Relaxed structures: BaTiO3

In BaTiO3, one Ti atom in 6 (site 1 of 2) was replaced by Sb, Hf or Bi. All runs used one cell of 30 atoms, in which the atoms and the lattice relaxed.

BaTiO3 (P63/mmc), relaxed in BEEF-vdW (VASP):
{"group": "P6_3/mmc", "cell": {"a": 5.785, "c": 14.101}, "sites": [["Ba", "2b", 0, 0, 0.25], ["Ba", "4f", "1/3", "2/3", 0.0969], ["O", "6h", 0.0351, 0.5176, 0.75], ["O", "12k", 0.1653, 0.3305, 0.5807], ["Ti", "2a", 0, 0, 0], ["Ti", "4f", "1/3", "2/3", 0.6538]]}

Sb substituting for Ti (site 1 of 2) in BaTiO3 (P63/mmc), 1 in 6, spin-polarized, relaxed in r2SCAN (our DFT code):
{"group": "P-3m1", "cell": {"a": 5.762, "c": 14.057}, "sites": [["Ba", "2c", 0, 0, 0.2532], ["Ba", "2d", "1/3", "2/3", 0.0971], ["Ba", "2d", "1/3", "2/3", 0.4024], ["O", "6i", 0.0349, 0.5174, 0.7518], ["O", "6i", 0.1643, 0.3287, 0.9192], ["O", "6i", 0.167, 0.334, 0.5808], ["Sb", "1a", 0, 0, 0], ["Ti", "1b", 0, 0, 0.5], ["Ti", "2d", "1/3", "2/3", 0.6469], ["Ti", "2d", "1/3", "2/3", 0.8368]]}

Sb substituting for Ti (site 1 of 2) in BaTiO3 (P63/mmc), 1 in 6, spin-polarized, relaxed in PBEsol (our DFT code) (doubtful):
{"group": "P-3m1", "cell": {"a": 5.723, "c": 13.972}, "sites": [["Ba", "2c", 0, 0, 0.2541], ["Ba", "2d", "1/3", "2/3", 0.0986], ["Ba", "2d", "1/3", "2/3", 0.4029], ["O", "6i", 0.0318, 0.5159, 0.751], ["O", "6i", 0.1653, 0.3305, 0.9184], ["O", "6i", 0.1663, 0.3326, 0.5805], ["Sb", "1a", 0, 0, 0], ["Ti", "1b", 0, 0, 0.5], ["Ti", "2d", "1/3", "2/3", 0.6475], ["Ti", "2d", "1/3", "2/3", 0.8366]]}

Sb substituting for Ti (site 1 of 2) in BaTiO3 (P63/mmc), 1 in 6, spin-polarized, relaxed in BEEF-vdW (VASP) (doubtful):
{"group": "P-3m1", "cell": {"a": 5.823, "c": 14.21}, "sites": [["Ba", "2c", 0, 0, 0.2525], ["Ba", "2d", "1/3", "2/3", 0.0961], ["Ba", "2d", "1/3", "2/3", 0.4021], ["O", "6i", 0.0341, 0.517, 0.7513], ["O", "6i", 0.1645, 0.329, 0.9188], ["O", "6i", 0.1667, 0.3335, 0.5806], ["Sb", "1a", 0, 0, 0], ["Ti", "1b", 0, 0, 0.5], ["Ti", "2d", "1/3", "2/3", 0.6465], ["Ti", "2d", "1/3", "2/3", 0.8356]]}

Hf substituting for Ti (site 1 of 2) in BaTiO3 (P63/mmc), 1 in 6, relaxed in r2SCAN (our DFT code):
{"group": "P-3m1", "cell": {"a": 5.771, "c": 14.097}, "sites": [["Ba", "2c", 0, 0, 0.2551], ["Ba", "2d", "1/3", "2/3", 0.1041], ["Ba", "2d", "1/3", "2/3", 0.4046], ["Hf", "1a", 0, 0, 0], ["O", "6i", 0.0364, 0.5182, 0.7465], ["O", "6i", 0.1651, 0.3301, 0.5796], ["O", "6i", 0.1694, 0.3388, 0.9147], ["Ti", "1b", 0, 0, 0.5], ["Ti", "2d", "1/3", "2/3", 0.652], ["Ti", "2d", "1/3", "2/3", 0.8431]]}

Hf substituting for Ti (site 1 of 2) in BaTiO3 (P63/mmc), 1 in 6, relaxed in PBEsol (our DFT code):
{"group": "P-3m1", "cell": {"a": 5.731, "c": 14.027}, "sites": [["Ba", "2c", 0, 0, 0.2552], ["Ba", "2d", "1/3", "2/3", 0.1053], ["Ba", "2d", "1/3", "2/3", 0.4043], ["Hf", "1a", 0, 0, 0], ["O", "6i", 0.0336, 0.5168, 0.7462], ["O", "6i", 0.1651, 0.3301, 0.5796], ["O", "6i", 0.1692, 0.3385, 0.9142], ["Ti", "1b", 0, 0, 0.5], ["Ti", "2d", "1/3", "2/3", 0.6518], ["Ti", "2d", "1/3", "2/3", 0.8427]]}

Hf substituting for Ti (site 1 of 2) in BaTiO3 (P63/mmc), 1 in 6, relaxed in BEEF-vdW (VASP):
{"group": "P-3m1", "cell": {"a": 5.826, "c": 14.231}, "sites": [["Ba", "2c", 0, 0, 0.255], ["Ba", "2d", "1/3", "2/3", 0.104], ["Ba", "2d", "1/3", "2/3", 0.4048], ["Hf", "1a", 0, 0, 0], ["O", "6i", 0.0358, 0.5179, 0.7469], ["O", "6i", 0.1651, 0.3303, 0.5798], ["O", "6i", 0.1689, 0.3378, 0.9151], ["Ti", "1b", 0, 0, 0.5], ["Ti", "2d", "1/3", "2/3", 0.6526], ["Ti", "2d", "1/3", "2/3", 0.8436]]}

Bi substituting for Ti (site 1 of 2) in BaTiO3 (P63/mmc), 1 in 6, spin-polarized, relaxed in r2SCAN (our DFT code):
{"group": "P-3m1", "cell": {"a": 5.807, "c": 14.321}, "sites": [["Ba", "2c", 0, 0, 0.2586], ["Ba", "2d", "1/3", "2/3", 0.1127], ["Ba", "2d", "1/3", "2/3", 0.4062], ["Bi", "1a", 0, 0, 0], ["O", "6i", 0.037, 0.5185, 0.7416], ["O", "6i", 0.1651, 0.3302, 0.578], ["O", "6i", 0.1721, 0.3443, 0.906], ["Ti", "1b", 0, 0, 0.5], ["Ti", "2d", "1/3", "2/3", 0.6486], ["Ti", "2d", "1/3", "2/3", 0.8369]]}

Bi substituting for Ti (site 1 of 2) in BaTiO3 (P63/mmc), 1 in 6, spin-polarized, relaxed in PBEsol (our DFT code):
{"group": "P-3m1", "cell": {"a": 5.763, "c": 14.293}, "sites": [["Ba", "2c", 0, 0, 0.2593], ["Ba", "2d", "1/3", "2/3", 0.1173], ["Ba", "2d", "1/3", "2/3", 0.4065], ["Bi", "1a", 0, 0, 0], ["O", "6i", 0.0341, 0.517, 0.7407], ["O", "6i", 0.1651, 0.3303, 0.5778], ["O", "6i", 0.1712, 0.3423, 0.9038], ["Ti", "1b", 0, 0, 0.5], ["Ti", "2d", "1/3", "2/3", 0.6481], ["Ti", "2d", "1/3", "2/3", 0.8361]]}

Bi substituting for Ti (site 1 of 2) in BaTiO3 (P63/mmc), 1 in 6, spin-polarized, relaxed in BEEF-vdW (VASP):
{"group": "P-3m1", "cell": {"a": 5.869, "c": 14.526}, "sites": [["Ba", "2c", 0, 0, 0.2596], ["Ba", "2d", "1/3", "2/3", 0.1167], ["Ba", "2d", "1/3", "2/3", 0.4073], ["Bi", "1a", 0, 0, 0], ["O", "6i", 0.0364, 0.5182, 0.7408], ["O", "6i", 0.1652, 0.3303, 0.5778], ["O", "6i", 0.1719, 0.3438, 0.9042], ["Ti", "1b", 0, 0, 0.5], ["Ti", "2d", "1/3", "2/3", 0.6487], ["Ti", "2d", "1/3", "2/3", 0.8367]]}
